Relaxed structures from a DFT study of N on O's site in GeO2 (P3121)

They can include metastable forms and reference structures, such as a clean host or a free molecule. Learned potentials proposed many of the starting structures, and made any amorphous part.

A periodic cell (Ge24NO47, charge -1), relaxed in r2SCAN:
72
Lattice="-4.9875 -8.6387 0 -9.9751 0 0 0 0 -11.3487" pbc="T T T"
Ge -8.538 -6.262 -11.273
Ge -3.634 -6.19 -11.347
Ge -6.074 -1.915 -11.331
Ge -1.11 -1.915 -11.342
O -4.266 -4.631 -10.861
O -6.731 -0.339 -10.886
O -9.204 -4.692 -10.833
O -1.714 -0.35 -10.825
O -8.859 -7.422 -9.988
O -13.754 -7.279 -9.959
O -11.266 -2.991 -9.954
O -6.263 -2.931 -9.926
Ge -12.719 -8.611 -9.479
Ge -5.391 -4.423 -9.459
Ge -10.226 -4.316 -9.447
Ge -2.737 -0.009 -9.41
N -6.51 -5.729 -9.094
O -11.265 -5.646 -8.958
O -3.774 -1.374 -9.005
O -8.778 -1.301 -8.978
O -11.705 -8.273 -8.07
O -4.293 -3.999 -8.086
O -6.786 -8.326 -7.965
O -9.252 -3.922 -8.032
Ge -6.149 -6.676 -7.656
Ge -11.086 -6.706 -7.556
Ge -3.642 -2.451 -7.614
Ge -8.6 -2.357 -7.574
O -4.473 -6.997 -7.084
O -9.417 -6.936 -7.061
O -1.97 -2.682 -7.077
O -6.939 -2.61 -7.062
O -11.938 -6.027 -6.169
O -9.445 -1.683 -6.178
O -4.428 -1.707 -6.203
O -6.883 -6.117 -6.105
Ge -8.561 -6.268 -5.663
Ge -3.654 -6.268 -5.722
Ge -6.09 -1.921 -5.678
Ge -1.145 -1.944 -5.706
O -9.202 -4.698 -5.178
O -4.227 -4.681 -5.201
O -6.709 -0.351 -5.176
O -1.748 -0.382 -5.174
O -13.756 -7.283 -4.272
O -8.807 -7.33 -4.263
O -11.266 -2.995 -4.289
O -6.278 -2.984 -4.277
Ge -12.703 -8.598 -3.775
Ge -10.216 -4.312 -3.787
Ge -5.239 -4.324 -3.803
Ge -2.761 -0.011 -3.784
O -6.279 -5.655 -3.316
O -11.251 -5.632 -3.266
O -3.784 -1.36 -3.31
O -8.751 -1.296 -3.283
O -6.729 -8.281 -2.386
O -11.682 -8.241 -2.381
O -4.232 -3.965 -2.393
O -9.198 -3.926 -2.396
Ge -11.058 -6.678 -1.852
Ge -6.094 -6.709 -1.91
Ge -8.567 -2.366 -1.89
Ge -3.605 -2.399 -1.892
O -9.392 -6.899 -1.356
O -4.426 -6.937 -1.4
O -6.899 -2.603 -1.395
O -1.93 -2.617 -1.395
O -11.929 -5.968 -0.491
O -6.921 -5.968 -0.547
O -9.413 -1.686 -0.496
O -4.419 -1.648 -0.526

A periodic cell (Ge24NO47, charge +1), relaxed in r2SCAN:
72
Lattice="-4.9875 -8.6387 0 -9.9751 0 0 0 0 -11.3487" pbc="T T T"
Ge -8.405 -5.884 -11.279
Ge -6.117 -1.993 -11.283
O -9.407 -4.437 -10.98
O -4.262 -4.687 -10.835
O -6.651 -0.399 -10.776
O -1.871 -0.395 -10.742
O -13.775 -7.313 -10.012
O -6.466 -3.143 -9.973
O -11.224 -2.68 -9.917
Ge -12.727 -8.601 -9.459
O -7.844 -6.105 -9.537
Ge -5.464 -4.534 -9.543
Ge -10.252 -4.181 -9.453
N -6.427 -6.134 -9.307
Ge -2.16 -1.129 -9.139
O -11.223 -5.577 -9.026
O -8.81 -1.275 -8.963
O -3.827 -1.617 -8.9
O -11.761 -8.186 -8.05
O -4.545 -4.216 -8.03
O -9.274 -3.856 -8.04
O -1.557 -0.095 -7.868
Ge -6.143 -7.01 -7.676
Ge -11.121 -6.621 -7.579
Ge -3.88 -2.692 -7.464
Ge -8.619 -2.298 -7.536
O -4.452 -7.021 -7.153
O -2.088 -2.661 -7.179
O -9.488 -6.971 -7.055
O -6.958 -2.497 -7.025
O -6.938 -6.237 -6.298
O -12.002 -5.863 -6.257
O -9.54 -1.692 -6.168
O -4.488 -1.829 -6.069
Ge -3.69 -6.21 -5.777
Ge -8.583 -6.328 -5.685
Ge -1.237 -1.998 -5.725
Ge -6.181 -1.863 -5.567
O -4.331 -4.624 -5.322
O -9.125 -4.716 -5.217
O -1.837 -0.465 -5.119
O -6.656 -0.236 -5.127
O -11.338 -3.131 -4.378
O -13.713 -7.153 -4.281
O -8.774 -7.311 -4.224
O -6.393 -2.984 -4.219
Ge -5.292 -4.319 -3.869
Ge -10.16 -4.328 -3.838
Ge -12.65 -8.441 -3.731
Ge -2.807 -0.041 -3.715
O -6.253 -5.742 -3.489
O -8.705 -1.175 -3.35
O -11.057 -5.705 -3.223
O -3.908 -1.314 -3.202
O -9.178 -3.834 -2.455
O -4.273 -4.018 -2.45
O -6.792 -8.261 -2.3
O -11.657 -8.184 -2.288
Ge -6.1 -6.658 -1.992
Ge -8.525 -2.273 -1.993
Ge -3.698 -2.459 -1.876
Ge -10.958 -6.656 -1.739
O -1.971 -2.636 -1.476
O -4.464 -6.967 -1.427
O -6.897 -2.553 -1.414
O -9.375 -6.954 -0.968
O -6.875 -5.657 -0.749
O -9.411 -1.548 -0.617
O -11.944 -5.896 -0.493
O -4.42 -1.868 -0.386
Ge -1.113 -1.762 -0.238
Ge -3.632 -6.233 -0.051

A periodic cell (Ge24NO47, charge +3), relaxed in r2SCAN:
72
Lattice="-4.9875 -8.6387 0 -9.9751 0 0 0 0 -11.3487" pbc="T T T"
Ge -6.208 -1.878 -11.292
O -9.35 -4.247 -10.988
O -4.408 -4.642 -10.892
O -6.824 -0.288 -10.882
O -1.907 -0.277 -10.756
O -13.855 -7.188 -9.877
O -6.417 -2.929 -9.858
O -11.219 -2.566 -9.93
O -7.4 -6.214 -9.506
Ge -5.325 -4.231 -9.462
Ge -10.261 -4.079 -9.488
Ge -12.737 -8.491 -9.434
Ge -2.115 -1.034 -9.164
O -11.241 -5.463 -9.049
N -6.368 -5.905 -8.942
O -8.771 -1.192 -8.927
O -3.727 -1.582 -8.789
O -11.633 -8.108 -8.127
O -9.175 -3.833 -8.141
O -4.396 -4.16 -7.968
O -1.432 -0.09 -7.86
Ge -11.014 -6.542 -7.636
Ge -8.525 -2.292 -7.57
Ge -5.912 -7.118 -7.397
Ge -3.705 -2.648 -7.346
O -9.326 -6.814 -7.209
O -1.947 -2.736 -7.054
O -6.87 -2.586 -7.071
O -4.22 -7.079 -7.022
O -6.829 -6.219 -6.208
O -11.801 -5.884 -6.188
O -9.411 -1.71 -6.162
O -4.419 -1.843 -5.98
Ge -8.522 -6.372 -5.702
Ge -11.059 -2.017 -5.652
Ge -13.441 -6.232 -5.642
Ge -6.133 -1.984 -5.58
O -4.201 -4.688 -5.221
O -6.692 -0.371 -5.173
O -9.05 -4.781 -5.125
O -1.747 -0.488 -5.09
O -8.808 -7.425 -4.318
O -13.696 -7.261 -4.229
O -11.18 -3.083 -4.243
O -6.381 -3.105 -4.241
Ge -10.224 -4.486 -3.864
Ge -5.282 -4.423 -3.838
Ge -7.757 -0.035 -3.819
Ge -2.841 -0.14 -3.747
O -6.281 -5.832 -3.478
O -8.771 -1.443 -3.452
O -11.321 -5.739 -3.345
O -3.939 -1.419 -3.257
O -4.354 -4.087 -2.365
O -11.833 -8.37 -2.325
O -6.9 -8.35 -2.277
O -9.2 -4.054 -2.315
Ge -6.231 -6.737 -1.968
Ge -8.612 -2.322 -1.956
Ge -11.286 -6.764 -1.894
Ge -3.786 -2.5 -1.87
O -2.072 -2.683 -1.409
O -4.655 -7.053 -1.279
O -9.601 -6.784 -1.34
O -7.042 -2.683 -1.292
Ge -8.796 -5.3 -0.908
O -7.108 -5.717 -0.784
O -9.528 -1.478 -0.71
O -12.11 -5.946 -0.575
O -4.525 -1.791 -0.434
Ge -1.226 -1.66 -0.292
Ge -3.767 -6.223 -0.011

A periodic cell (Ge24NO47, atomic moments summing to 0.7 μB), relaxed in r2SCAN:
72
Lattice="-4.9875 -8.6387 0 -9.9751 0 0 0 0 -11.3487" pbc="T T T"
Ge -8.581 -6.269 -11.324
O -4.251 -4.67 -10.876
O -1.726 -0.365 -10.851
O -6.761 -0.326 -10.879
O -9.205 -4.696 -10.848
O -8.832 -7.379 -9.972
O -11.276 -3.001 -9.96
O -13.788 -7.276 -9.942
O -6.257 -2.915 -9.936
Ge -12.748 -8.62 -9.462
Ge -10.23 -4.322 -9.459
Ge -5.276 -4.307 -9.476
Ge -2.758 -0.027 -9.456
O -11.276 -5.647 -8.968
N -6.473 -5.629 -9.014
O -3.787 -1.367 -8.977
O -8.793 -1.318 -8.972
O -11.727 -8.272 -8.064
O -6.722 -8.319 -8.056
O -4.261 -3.97 -8.06
O -9.214 -3.949 -8.062
Ge -11.093 -6.708 -7.568
Ge -6.105 -6.732 -7.581
Ge -8.598 -2.376 -7.57
Ge -3.611 -2.412 -7.566
O -4.439 -6.993 -7.057
O -9.418 -6.938 -7.084
O -1.94 -2.653 -7.067
O -6.93 -2.629 -7.071
O -11.919 -6.014 -6.169
O -6.924 -6.022 -6.174
O -9.423 -1.684 -6.172
O -4.432 -1.698 -6.173
Ge -3.616 -6.259 -5.678
Ge -8.599 -6.247 -5.68
Ge -6.102 -1.933 -5.674
Ge -1.119 -1.93 -5.68
O -9.219 -4.676 -5.187
O -4.249 -4.69 -5.189
O -6.726 -0.363 -5.184
O -1.752 -0.362 -5.194
O -13.762 -7.3 -4.26
O -8.793 -7.308 -4.28
O -11.271 -2.98 -4.27
O -6.294 -2.993 -4.272
Ge -12.718 -8.63 -3.779
Ge -10.23 -4.312 -3.785
Ge -5.251 -4.322 -3.781
Ge -2.762 0 -3.792
O -6.292 -5.652 -3.282
O -11.267 -5.646 -3.296
O -8.771 -1.323 -3.293
O -3.799 -1.336 -3.309
O -11.697 -8.268 -2.383
O -6.738 -8.282 -2.388
O -9.216 -3.95 -2.384
O -4.238 -3.952 -2.381
Ge -11.072 -6.698 -1.89
Ge -6.094 -6.723 -1.89
Ge -8.583 -2.385 -1.894
Ge -3.609 -2.38 -1.898
O -4.419 -6.955 -1.404
O -9.397 -6.921 -1.403
O -6.912 -2.616 -1.396
O -1.938 -2.624 -1.406
O -6.9 -6.057 -0.462
O -11.907 -5.997 -0.497
O -9.412 -1.698 -0.494
O -4.425 -1.655 -0.509
Ge -3.604 -6.235 -0.011
Ge -11.085 -1.934 -0.006
Ge -6.096 -1.887 -0.007

A periodic cell (Ge24NO47, charge +2, atomic moments summing to 0.8 μB), relaxed in r2SCAN:
72
Lattice="-4.9875 -8.6387 0 -9.9751 0 0 0 0 -11.3487" pbc="T T T"
Ge -6.162 -1.909 -11.269
O -9.405 -4.201 -11.007
O -4.393 -4.63 -10.87
O -6.77 -0.308 -10.881
O -1.887 -0.303 -10.798
O -13.817 -7.216 -9.908
O -6.409 -2.954 -9.859
O -11.209 -2.568 -9.892
Ge -12.712 -8.505 -9.454
O -7.58 -6.183 -9.536
Ge -5.425 -4.358 -9.457
Ge -10.248 -4.09 -9.457
Ge -2.126 -0.971 -9.174
N -6.449 -5.874 -8.976
O -11.214 -5.487 -9.037
O -8.748 -1.207 -8.943
O -3.73 -1.554 -8.819
O -11.632 -8.128 -8.123
O -9.19 -3.826 -8.098
O -4.411 -4.164 -8.003
O -1.444 -0.047 -7.871
Ge -11.019 -6.563 -7.616
Ge -8.53 -2.278 -7.561
Ge -6 -6.997 -7.528
Ge -3.725 -2.658 -7.406
O -4.297 -7.032 -7.095
O -9.355 -6.858 -7.144
O -1.969 -2.737 -7.065
O -6.884 -2.588 -7.05
O -11.853 -5.904 -6.199
O -9.432 -1.693 -6.165
O -6.82 -6.319 -6.123
O -4.416 -1.851 -6.019
Ge -8.512 -6.393 -5.669
Ge -13.515 -6.244 -5.707
Ge -11.083 -2.015 -5.667
Ge -6.116 -1.982 -5.58
O -4.211 -4.684 -5.226
O -6.673 -0.367 -5.176
O -9.035 -4.791 -5.104
O -1.77 -0.502 -5.078
O -8.837 -7.435 -4.277
O -13.71 -7.269 -4.274
O -11.16 -3.077 -4.247
O -6.358 -3.087 -4.224
Ge -10.196 -4.468 -3.841
Ge -5.271 -4.422 -3.836
Ge -7.744 -0.011 -3.831
Ge -2.844 -0.14 -3.733
O -6.271 -5.828 -3.479
O -8.734 -1.434 -3.446
O -11.295 -5.717 -3.319
O -3.908 -1.451 -3.248
O -4.335 -4.101 -2.363
O -11.819 -8.339 -2.339
O -6.903 -8.331 -2.274
O -9.17 -4.046 -2.298
Ge -6.222 -6.727 -1.966
Ge -8.575 -2.317 -1.951
Ge -11.264 -6.743 -1.873
Ge -3.75 -2.524 -1.855
O -2.037 -2.719 -1.398
O -4.639 -7.038 -1.293
O -9.585 -6.774 -1.294
O -7.001 -2.671 -1.296
O -7.07 -5.658 -0.81
Ge -8.767 -5.299 -0.849
O -9.508 -1.479 -0.714
O -12.108 -5.933 -0.568
O -4.488 -1.787 -0.437
Ge -1.188 -1.725 -0.251
Ge -3.772 -6.204 -0.005

A periodic cell (Ge24NO47, charge +5), relaxed in r2SCAN:
72
Lattice="-4.9875 -8.6387 0 -9.9751 0 0 0 0 -11.3487" pbc="T T T"
Ge -3.617 -6.034 -11.322
O -4.055 -4.385 -10.873
O -9.162 -4.322 -10.912
O -6.906 -0.207 -10.932
O -2.08 -0.644 -10.453
O -6.817 -6.882 -10.072
O -6.292 -2.853 -9.973
O -13.912 -7.113 -9.925
O -11.201 -2.853 -9.801
Ge -12.889 -8.525 -9.51
Ge -10.138 -4.315 -9.454
Ge -4.74 -3.52 -9.52
N -6.115 -6.801 -9.223
O -11.184 -5.665 -9.127
O -8.899 -1.276 -9.057
Ge -2.171 -1.497 -8.854
O -3.824 -2.146 -8.705
O -11.91 -8.203 -8.085
O -4.588 -4.406 -7.967
O -9.178 -3.927 -8.043
O -1.625 -0.081 -7.95
Ge -11.179 -6.674 -7.663
Ge -8.545 -2.319 -7.671
O -9.547 -6.969 -7.112
O -6.894 -2.456 -7.131
O -2.079 -2.682 -7.011
Ge -3.863 -3.195 -6.88
O -4.506 -7.297 -6.749
Ge -6.155 -7.809 -6.506
O -12.04 -5.796 -6.377
O -7.035 -6.321 -6.298
O -9.487 -1.642 -6.303
O -4.481 -1.81 -6.003
Ge -8.71 -6.299 -5.729
Ge -13.573 -6.237 -5.662
Ge -6.222 -1.766 -5.655
Ge -11.021 -2.092 -5.641
O -4.166 -4.491 -5.382
O -9.199 -4.697 -5.157
O -1.65 -0.386 -5.176
O -6.801 -0.178 -5.206
O -8.843 -7.345 -4.303
O -6.457 -2.91 -4.314
O -11.234 -3.008 -4.181
O -13.676 -7.052 -4.104
Ge -5.292 -4.154 -3.927
Ge -12.754 -8.522 -3.758
Ge -10.261 -4.43 -3.786
Ge -7.774 -8.569 -3.684
O -6.11 -5.692 -3.672
O -8.868 -1.246 -3.416
O -11.34 -5.695 -3.308
O -3.69 -1.361 -3.313
O -4.33 -3.922 -2.479
O -6.684 -8.125 -2.388
O -11.753 -8.317 -2.315
O -9.234 -3.933 -2.302
Ge -6.024 -6.501 -2.095
Ge -11.189 -6.721 -1.853
Ge -3.705 -2.393 -1.872
Ge -8.697 -2.166 -1.937
O -9.464 -6.707 -1.438
O -7.095 -2.558 -1.383
O -4.497 -6.778 -1.303
O -2.043 -2.715 -1.344
O -6.973 -5.506 -0.956
Ge -8.689 -5.21 -0.987
O -9.595 -1.47 -0.596
O -11.921 -5.92 -0.474
O -4.55 -1.654 -0.516
Ge -1.235 -1.847 -0.071
Ge -6.247 -1.769 -0.048

A periodic cell (Ge24NO47, charge +4, atomic moments summing to 0.7 μB), relaxed in r2SCAN:
72
Lattice="-4.9875 -8.6387 0 -9.9751 0 0 0 0 -11.3487" pbc="T T T"
Ge -3.625 -6.108 -11.307
O -9.255 -4.269 -10.962
O -6.846 -0.275 -10.96
O -4.046 -4.447 -10.86
O -2.053 -0.507 -10.677
O -13.841 -7.16 -9.916
O -6.248 -2.898 -9.949
O -11.192 -2.731 -9.892
Ge -12.827 -8.552 -9.541
O -7.497 -6.285 -9.53
Ge -10.206 -4.239 -9.482
Ge -4.772 -3.702 -9.465
O -11.269 -5.571 -9.119
Ge -2.287 -1.355 -9.135
O -8.856 -1.277 -9.064
N -6.458 -6.095 -9.04
O -3.739 -2.28 -8.731
O -11.784 -8.228 -8.157
O -9.218 -3.905 -8.081
O -4.565 -4.452 -7.868
O -1.837 -0.32 -7.833
Ge -11.187 -6.652 -7.699
Ge -8.576 -2.314 -7.663
O -9.542 -6.889 -7.153
O -6.928 -2.519 -7.123
Ge -3.776 -3.214 -6.86
O -4.545 -7.353 -6.837
O -2.016 -2.98 -6.801
Ge -6.22 -7.805 -6.676
O -12.08 -5.893 -6.374
O -7.044 -6.327 -6.261
O -9.503 -1.635 -6.301
O -4.467 -1.827 -6.048
Ge -8.731 -6.294 -5.724
Ge -3.667 -6.292 -5.715
Ge -6.199 -1.824 -5.68
Ge -11.036 -2.077 -5.613
O -4.197 -4.566 -5.351
O -6.759 -0.22 -5.25
O -9.204 -4.69 -5.154
O -1.649 -0.355 -5.212
O -8.875 -7.371 -4.324
O -6.416 -2.936 -4.308
O -13.713 -7.128 -4.165
O -11.094 -2.889 -4.063
Ge -5.287 -4.21 -3.903
Ge -12.72 -8.545 -3.813
Ge -10.23 -4.391 -3.761
Ge -7.755 -8.577 -3.743
O -6.161 -5.703 -3.592
O -8.758 -1.313 -3.455
O -3.668 -1.377 -3.352
O -11.329 -5.656 -3.315
O -4.301 -3.944 -2.474
O -11.728 -8.304 -2.37
O -6.72 -8.161 -2.387
O -9.154 -3.968 -2.296
Ge -6.052 -6.55 -2.035
Ge -8.591 -2.214 -1.969
Ge -11.189 -6.709 -1.881
Ge -3.659 -2.408 -1.911
O -9.469 -6.717 -1.437
O -1.992 -2.723 -1.39
O -7.01 -2.626 -1.373
O -4.486 -6.82 -1.325
O -6.974 -5.571 -0.866
Ge -8.679 -5.246 -0.933
O -9.51 -1.436 -0.679
O -11.938 -5.938 -0.501
O -4.482 -1.679 -0.533
Ge -1.162 -1.78 -0.19
Ge -6.167 -1.834 -0.034

A periodic cell (Ge24NO47, charge +1), relaxed in r2SCAN:
72
Lattice="-4.9875 -8.6387 0 -9.9751 0 0 0 0 -11.3487" pbc="T T T"
Ge -11.086 -1.956 -11.336
Ge -8.566 -6.338 -10.959
O -4.235 -4.704 -10.992
O -1.905 -0.452 -10.901
O -6.755 -0.334 -10.882
O -9.227 -4.742 -10.672
O -6.766 -6.355 -10.571
O -13.756 -7.276 -9.98
O -6.28 -2.974 -10.02
O -11.339 -3.015 -9.947
O -9.116 -7.594 -9.84
Ge -5.298 -4.372 -9.602
Ge -2.924 -0.206 -9.478
Ge -7.779 -0.01 -9.481
Ge -10.331 -4.323 -9.358
N -6.541 -5.695 -9.243
O -3.891 -1.584 -8.987
O -8.852 -1.325 -9.009
O -11.397 -5.632 -8.862
O -6.859 -8.418 -8.117
O -4.413 -4.139 -8.073
O -11.804 -8.313 -8.035
O -9.333 -3.93 -7.963
Ge -6.271 -6.805 -7.75
Ge -8.687 -2.345 -7.577
Ge -11.192 -6.752 -7.513
Ge -3.731 -2.586 -7.549
O -4.62 -7.043 -7.079
O -7.012 -2.57 -7.09
O -9.534 -6.968 -6.987
O -2.056 -2.814 -7.05
O -6.995 -6 -6.335
O -4.5 -1.783 -6.168
O -9.529 -1.639 -6.198
O -12.067 -6.13 -6.095
Ge -3.803 -6.211 -5.777
Ge -8.63 -6.174 -5.7
Ge -1.223 -1.957 -5.745
Ge -6.193 -1.861 -5.714
O -1.909 -0.379 -5.367
O -4.312 -4.618 -5.263
O -9.249 -4.601 -5.211
O -6.776 -0.265 -5.208
O -11.292 -2.907 -4.254
O -6.38 -2.887 -4.272
O -13.859 -7.237 -4.169
O -8.679 -7.157 -4.225
Ge -7.707 -8.575 -3.869
Ge -10.204 -4.206 -3.776
Ge -5.243 -4.14 -3.825
Ge -12.555 -8.516 -3.693
O -6.101 -5.599 -3.286
O -11.143 -5.574 -3.191
O -3.782 -1.161 -3.22
O -8.731 -1.069 -3.15
Ge -5.22 -7.029 -2.794
O -6.406 -8.296 -2.675
O -4.153 -3.836 -2.489
O -11.423 -8.149 -2.409
O -9.145 -3.814 -2.426
Ge -8.557 -2.271 -1.852
Ge -3.537 -2.298 -1.892
Ge -10.805 -6.595 -1.791
O -4.128 -7.083 -1.456
O -1.872 -2.62 -1.44
O -6.867 -2.522 -1.448
O -9.119 -6.787 -1.249
O -4.375 -1.653 -0.479
O -11.743 -5.997 -0.409
O -9.401 -1.685 -0.419
Ge -13.45 -6.245 -0.03
Ge -6.056 -1.872 -0.018

A periodic cell (Ge24NO47, charge +5), relaxed in HSE06:
72
Lattice="-4.9875 -8.6387 0 -9.9751 0 0 0 0 -11.3487" pbc="T T T"
Ge -3.633 -6.038 -11.304
O -9.237 -4.372 -10.899
O -6.906 -0.277 -10.939
O -4.009 -4.41 -10.804
O -1.934 -0.415 -10.725
O -6.127 -2.846 -9.961
O -13.879 -7.122 -9.946
O -11.151 -2.651 -9.935
O -6.913 -6.4 -9.762
Ge -12.852 -8.496 -9.543
Ge -10.23 -4.169 -9.487
Ge -4.562 -3.424 -9.493
Ge -2.189 -1.237 -9.194
O -11.311 -5.444 -9.081
N -6.179 -6.385 -8.995
O -8.867 -1.182 -9.017
O -3.679 -2.007 -8.894
O -11.819 -8.104 -8.204
O -9.232 -3.819 -8.131
O -4.487 -4.306 -7.967
O -1.697 -0.124 -7.982
Ge -11.232 -6.561 -7.722
Ge -8.625 -2.253 -7.667
O -9.609 -6.785 -7.172
O -7.02 -2.475 -7.1
O -4.599 -7.379 -6.714
O -2.102 -3.015 -6.705
Ge -3.806 -3.407 -6.644
Ge -6.214 -7.941 -6.523
O -12.171 -5.879 -6.404
O -7.093 -6.466 -6.316
O -9.629 -1.634 -6.35
O -4.528 -1.954 -6.067
Ge -8.749 -6.344 -5.748
Ge -6.23 -1.877 -5.684
Ge -13.619 -6.393 -5.642
Ge -11.058 -2.173 -5.574
O -4.245 -4.666 -5.306
O -1.699 -0.454 -5.18
O -6.733 -0.292 -5.207
O -9.174 -4.778 -5.1
O -8.89 -7.451 -4.396
O -6.432 -3.006 -4.345
O -13.625 -7.191 -4.114
O -11.01 -2.944 -4.042
Ge -12.655 -8.607 -3.778
Ge -5.33 -4.229 -3.85
Ge -7.804 -8.591 -3.712
Ge -10.194 -4.447 -3.742
O -6.143 -5.722 -3.546
O -8.684 -1.352 -3.427
O -3.639 -1.405 -3.351
O -11.317 -5.651 -3.282
O -4.335 -3.897 -2.479
O -11.689 -8.306 -2.364
O -6.756 -8.131 -2.412
O -9.145 -3.989 -2.278
Ge -6.096 -6.552 -2.004
Ge -8.573 -2.241 -1.96
Ge -11.214 -6.716 -1.877
Ge -3.705 -2.382 -1.902
O -9.516 -6.693 -1.444
O -2.071 -2.683 -1.345
O -7.042 -2.629 -1.301
O -4.57 -6.743 -1.249
O -7.057 -5.616 -0.858
Ge -8.736 -5.249 -0.935
O -9.535 -1.481 -0.735
O -4.549 -1.607 -0.599
O -11.977 -5.977 -0.518
Ge -1.171 -1.735 -0.245
Ge -6.186 -1.793 -0.018

A periodic cell (Ge24NO47, charge +4, net moment 1 μB), relaxed in HSE06:
72
Lattice="-4.9875 -8.6387 0 -9.9751 0 0 0 0 -11.3487" pbc="T T T"
Ge -3.643 -6.086 -11.275
O -9.297 -4.279 -10.973
O -6.837 -0.305 -10.958
O -3.993 -4.446 -10.796
O -1.99 -0.482 -10.723
O -6.14 -2.874 -9.978
O -13.798 -7.176 -9.935
O -11.15 -2.677 -9.916
Ge -12.788 -8.54 -9.56
O -7.698 -6.543 -9.493
Ge -10.201 -4.187 -9.494
Ge -4.633 -3.556 -9.466
Ge -2.258 -1.291 -9.196
O -11.248 -5.491 -9.096
N -6.682 -6.294 -9.046
O -8.791 -1.239 -9.04
O -3.7 -2.142 -8.851
O -11.744 -8.159 -8.22
O -9.205 -3.847 -8.136
O -4.51 -4.365 -7.914
O -1.718 -0.407 -7.84
Ge -11.206 -6.6 -7.73
Ge -8.589 -2.285 -7.667
O -9.613 -6.828 -7.108
O -6.981 -2.502 -7.096
O -4.619 -7.365 -6.795
Ge -6.273 -7.82 -6.704
Ge -3.782 -3.375 -6.681
O -2.071 -3.04 -6.687
O -12.178 -5.911 -6.446
O -9.546 -1.682 -6.324
O -7.113 -6.394 -6.249
O -4.506 -1.935 -6.066
Ge -13.654 -6.384 -5.711
Ge -8.772 -6.321 -5.696
Ge -6.208 -1.876 -5.684
Ge -11.056 -2.078 -5.621
O -4.228 -4.652 -5.326
O -1.67 -0.366 -5.235
O -6.721 -0.291 -5.219
O -9.199 -4.746 -5.09
O -8.884 -7.429 -4.348
O -6.399 -2.994 -4.335
O -13.628 -7.177 -4.178
O -10.997 -2.847 -4.071
Ge -5.296 -4.228 -3.86
Ge -12.647 -8.57 -3.799
Ge -7.74 -8.573 -3.758
Ge -10.212 -4.356 -3.742
O -6.113 -5.712 -3.541
O -3.579 -1.387 -3.371
O -8.669 -1.306 -3.41
O -11.333 -5.562 -3.271
O -4.275 -3.891 -2.511
O -11.673 -8.239 -2.402
O -6.739 -8.115 -2.419
O -9.137 -3.942 -2.291
Ge -6.086 -6.542 -1.995
Ge -8.566 -2.21 -1.952
Ge -11.213 -6.652 -1.888
Ge -3.642 -2.378 -1.934
O -9.515 -6.646 -1.452
O -2.016 -2.696 -1.366
O -4.554 -6.757 -1.258
O -7.024 -2.614 -1.325
O -7.033 -5.568 -0.88
Ge -8.707 -5.225 -0.928
O -9.527 -1.444 -0.724
O -4.505 -1.641 -0.622
O -11.989 -5.97 -0.515
Ge -1.147 -1.77 -0.216
Ge -6.137 -1.828 -0.036

A periodic cell (Ge24NO47, charge +3), relaxed in HSE06:
72
Lattice="-4.9875 -8.6387 0 -9.9751 0 0 0 0 -11.3487" pbc="T T T"
Ge -6.183 -1.919 -11.295
O -9.393 -4.296 -10.957
O -6.806 -0.368 -10.857
O -4.378 -4.714 -10.849
O -1.901 -0.328 -10.795
O -13.819 -7.262 -9.934
O -6.34 -2.97 -9.886
O -11.181 -2.553 -9.905
Ge -12.716 -8.527 -9.453
O -7.335 -6.147 -9.5
Ge -5.262 -4.24 -9.455
Ge -10.249 -4.075 -9.457
Ge -2.096 -1.003 -9.196
O -11.248 -5.406 -9.005
N -6.357 -5.875 -8.917
O -8.731 -1.185 -8.882
O -3.658 -1.576 -8.778
O -11.636 -8.063 -8.183
O -9.168 -3.796 -8.15
O -4.364 -4.107 -7.98
O -1.428 -0.033 -7.944
Ge -11.061 -6.525 -7.647
Ge -8.543 -2.28 -7.545
Ge -5.963 -7.109 -7.366
Ge -3.671 -2.628 -7.352
O -9.401 -6.769 -7.191
O -4.3 -7.044 -6.998
O -1.961 -2.743 -6.979
O -6.92 -2.59 -7.04
O -6.915 -6.28 -6.201
O -11.87 -5.931 -6.218
O -9.452 -1.718 -6.173
O -4.449 -1.859 -6.034
Ge -8.59 -6.382 -5.704
Ge -13.472 -6.262 -5.637
Ge -11.062 -2.025 -5.618
Ge -6.126 -2.011 -5.599
O -4.197 -4.738 -5.188
O -6.681 -0.431 -5.162
O -9.072 -4.82 -5.076
O -1.76 -0.518 -5.084
O -8.836 -7.469 -4.373
O -13.656 -7.318 -4.268
O -6.324 -3.115 -4.271
O -11.112 -3.062 -4.214
Ge -10.215 -4.474 -3.834
Ge -5.25 -4.41 -3.831
Ge -7.712 -0.051 -3.827
Ge -2.837 -0.111 -3.768
O -6.225 -5.8 -3.463
O -8.704 -1.437 -3.413
O -11.306 -5.7 -3.324
O -3.868 -1.405 -3.25
O -11.804 -8.326 -2.367
O -4.335 -4.028 -2.393
O -6.935 -8.259 -2.334
O -9.205 -4.027 -2.293
Ge -6.261 -6.693 -1.975
Ge -11.292 -6.741 -1.911
Ge -3.762 -2.474 -1.885
Ge -8.596 -2.307 -1.94
O -2.087 -2.679 -1.372
O -4.727 -7.02 -1.257
O -9.642 -6.727 -1.338
O -7.063 -2.673 -1.264
Ge -8.829 -5.276 -0.907
O -7.163 -5.683 -0.838
O -9.551 -1.529 -0.72
O -12.16 -5.993 -0.615
O -4.541 -1.811 -0.476
Ge -1.212 -1.715 -0.267
Ge -3.779 -6.271 -0.019
